Relaxed structures: Pt8GeSi7

The amount of As in Pt8GeSi7 was varied, by putting it in place of one Si atom (site 2 of 7) in cells of 32 and 16 atoms. In each cell the atoms and the lattice relaxed.

As substituting for Si (site 2 of 7) in Pt8GeSi7 (Pm), 7.14% As, relaxed in PBEsol (VASP):
32
Lattice="0.0064 -3.6294 5.9438 -0.0064 -3.6294 -5.9438 11.2825 3.6294 -0.007" pbc="T T T"
Pt 5.616 -1.825 -4.813
Pt 2.856 -1.813 -4.128
Pt 8.379 -1.72 -4.13
Si 1.072 -3.629 -3.465
Si 4.634 -1.818 -2.484
Ge 10.243 -1.797 -2.45
Ge 10.243 1.797 -2.45
Pt 2.878 -3.629 -1.839
Pt 8.329 0 -1.793
Pt 5.567 0 -1.169
Pt 0.161 -3.629 -1.134
Pt 5.607 -3.629 -1.148
Si 1.843 -5.453 -0.512
Si 1.843 -1.806 -0.512
Si 7.408 -1.84 -0.505
Si 7.408 1.84 -0.505
Si 3.829 -3.629 0.5
Si 9.491 -3.629 0.479
Si 3.821 0 0.493
As 9.512 0 0.504
Pt 5.622 -1.804 1.131
Pt 0.089 -5.49 1.156
Pt 0.089 -1.768 1.156
Pt 8.385 -1.909 1.814
Pt 2.863 -1.817 1.816
Si 6.626 -3.629 2.445
Si 6.641 0 2.448
Si 1.015 -3.629 2.468
Si 4.641 -1.812 3.46
Pt 2.811 -3.629 4.098
Pt 8.383 0 4.117
Pt 0.053 -3.629 4.855

As substituting for Si (site 2 of 7) in Pt8GeSi7 (Pm), 14.3% As, relaxed in PBEsol (VASP):
16
Lattice="0 3.6176 0 -0.0028 0 5.9476 11.4235 0 -0.0247" pbc="T T T"
Si 3.878 0 0.473
As 9.651 0 0.506
Pt 5.66 1.809 1.116
Pt 0.162 1.809 1.169
Pt 2.921 1.809 1.798
Pt 8.377 1.809 1.856
Si 6.707 0 2.448
Si 1.082 0 2.479
Si 4.688 1.809 3.45
Ge 10.348 1.809 3.451
Pt 2.901 0 4.087
Pt 8.421 0 4.156
Pt 0.147 0 4.783
Pt 5.651 0 4.772
Si 1.881 1.809 5.411
Si 7.467 1.809 5.453
